Relaxed structures: Mg5Ni

One point defect at a time was put into Mg5Ni: Mg vacancy (next to 9 Mg and 3 Ni); Mg vacancy (next to 10 Mg and 2 Ni); Mg-on-Ni antisite. The perfect cell has 36 atoms. Its lattice was held, and the atoms relaxed.

A neutral Mg vacancy (next to 9 Mg and 3 Ni) in Mg5Ni (P-62m), 36-atom cell, relaxed in r2SCAN:
{"group": "P-6", "cell": {"a": 9.094, "c": 9.518}, "sites": [["Mg", "1b", 0, 0, 0.5], ["Mg", "1c", "1/3", "2/3", 0], ["Mg", "1d", "1/3", "2/3", 0.5], ["Mg", "1e", "2/3", "1/3", 0], ["Mg", "1f", "2/3", "1/3", 0.5], ["Mg", "3j", 0.0119, 0.3319, 0], ["Mg", "3k", 0.3307, 0.0083, 0.5], ["Mg", "6l", 0.2093, 0.7706, 0.2537], ["Mg", "6l", 0.2229, 0.1282, 0.2346], ["Mg", "6l", 0.5425, 0.4393, 0.2491], ["Ni", "3j", 0.0112, 0.6462, 0], ["Ni", "3k", 0.3367, 0.3354, 0.5]]}

A neutral Mg vacancy (next to 9 Mg and 3 Ni) in Mg5Ni (P-62m), 36-atom cell, relaxed in PBEsol:
{"group": "P-6", "cell": {"a": 9.08, "c": 9.474}, "sites": [["Mg", "1b", 0, 0, 0.5], ["Mg", "1c", "1/3", "2/3", 0], ["Mg", "1d", "1/3", "2/3", 0.5], ["Mg", "1e", "2/3", "1/3", 0], ["Mg", "1f", "2/3", "1/3", 0.5], ["Mg", "3j", 0.0145, 0.3338, 0], ["Mg", "3k", 0.3303, 0.01, 0.5], ["Mg", "6l", 0.209, 0.7704, 0.2548], ["Mg", "6l", 0.222, 0.1282, 0.2316], ["Mg", "6l", 0.5421, 0.439, 0.2493], ["Ni", "3j", 0.013, 0.6455, 0], ["Ni", "3k", 0.3359, 0.3346, 0.5]]}

A neutral Mg vacancy (next to 10 Mg and 2 Ni) in Mg5Ni (P-62m), 36-atom cell, relaxed in r2SCAN:
35
Lattice="0 9.0944 0 -7.876 -4.5472 0 0 0 9.5185" pbc="T T T"
Mg -5.597 -2.756 0.013
Ni -5.203 -0.065 0.029
Mg -2.823 1.234 0.021
Mg -7.495 1.454 0.009
Ni -2.769 4.549 0.043
Mg -0.485 3.099 0.066
Mg -2.415 7.206 0.11
Mg -5.206 3.418 0.182
Mg -6.346 -1.132 2.389
Mg -3.495 -0.416 2.389
Mg -0.555 1.302 2.389
Mg -5.555 1.466 2.389
Mg -3.001 2.988 2.389
Mg -7.851 3.273 2.389
Mg -1.196 5.098 2.389
Mg -4.04 5.579 2.389
Mg -5.206 3.418 4.597
Mg -0.485 3.099 4.713
Ni -2.769 4.549 4.735
Mg -2.415 7.206 4.669
Mg -5.597 -2.756 4.766
Ni -5.203 -0.065 4.75
Mg -2.823 1.234 4.757
Mg -7.495 1.454 4.77
Ni -0.101 0.016 4.886
Mg -6.334 -1.227 7.149
Mg -3.623 -0.257 7.149
Mg -0.88 1.413 7.149
Mg -5.824 1.546 7.149
Mg -3.373 3.096 7.149
Mg -6.289 4.575 7.149
Mg -1.096 4.755 7.149
Mg -3.678 5.917 7.149
Mg -0.796 7.666 7.149
Ni -0.101 0.016 9.411

A neutral Mg vacancy (next to 10 Mg and 2 Ni) in Mg5Ni (P-62m), 36-atom cell, relaxed in PBEsol:
35
Lattice="0 9.0797 0 -7.8632 -4.5398 0 0 0 9.4744" pbc="T T T"
Mg -5.617 -2.748 0.023
Ni -5.194 -0.072 0.027
Mg -2.819 1.209 0.031
Mg -7.463 1.448 0.015
Ni -2.767 4.55 0.045
Mg -0.511 3.098 0.071
Mg -2.395 7.191 0.109
Mg -5.193 3.427 0.184
Mg -6.372 -1.109 2.378
Mg -3.517 -0.465 2.378
Mg -0.557 1.285 2.378
Mg -5.501 1.463 2.378
Mg -2.97 2.992 2.378
Mg -7.759 3.281 2.378
Mg -1.22 5.143 2.378
Mg -4.062 5.555 2.378
Mg -5.193 3.427 4.572
Mg -2.395 7.191 4.647
Mg -5.617 -2.748 4.734
Ni -5.194 -0.072 4.729
Mg -2.819 1.209 4.725
Mg -7.463 1.448 4.742
Mg -0.511 3.098 4.686
Ni -2.767 4.55 4.711
Ni -0.093 0.015 4.865
Mg -6.332 -1.219 7.115
Mg -3.623 -0.266 7.115
Mg -0.881 1.405 7.115
Mg -5.803 1.546 7.115
Mg -3.361 3.091 7.115
Mg -6.281 4.569 7.115
Mg -1.097 4.756 7.115
Mg -3.679 5.905 7.115
Mg -0.788 7.653 7.115
Ni -0.093 0.015 9.366

A neutral Mg-on-Ni antisite in Mg5Ni (P-62m), 36-atom cell, relaxed in r2SCAN:
{"group": "P-6m2", "cell": {"a": 9.094, "c": 9.518}, "sites": [["Mg", "1a", 0, 0, 0], ["Mg", "6l", 0.3431, 0.0036, 0], ["Mg", "6m", 0.0046, 0.3395, 0.5], ["Mg", "6n", 0.2131, 0.1065, 0.2637], ["Mg", "6n", 0.2293, 0.4587, 0.2472], ["Mg", "6n", 0.5634, 0.1269, 0.2521], ["Ni", "1b", 0, 0, 0.5], ["Ni", "1c", "1/3", "2/3", 0], ["Ni", "1d", "1/3", "2/3", 0.5], ["Ni", "1e", "2/3", "1/3", 0], ["Ni", "1f", "2/3", "1/3", 0.5]]}

A neutral Mg-on-Ni antisite in Mg5Ni (P-62m), 36-atom cell, relaxed in PBEsol:
{"group": "P-6m2", "cell": {"a": 9.08, "c": 9.474}, "sites": [["Mg", "1a", 0, 0, 0], ["Mg", "6l", 0.3435, 0.0041, 0], ["Mg", "6m", 0.005, 0.3399, 0.5], ["Mg", "6n", 0.2129, 0.1065, 0.2641], ["Mg", "6n", 0.2295, 0.4589, 0.2469], ["Mg", "6n", 0.5636, 0.1272, 0.2524], ["Ni", "1b", 0, 0, 0.5], ["Ni", "1c", "1/3", "2/3", 0], ["Ni", "1d", "1/3", "2/3", 0.5], ["Ni", "1e", "2/3", "1/3", 0], ["Ni", "1f", "2/3", "1/3", 0.5]]}
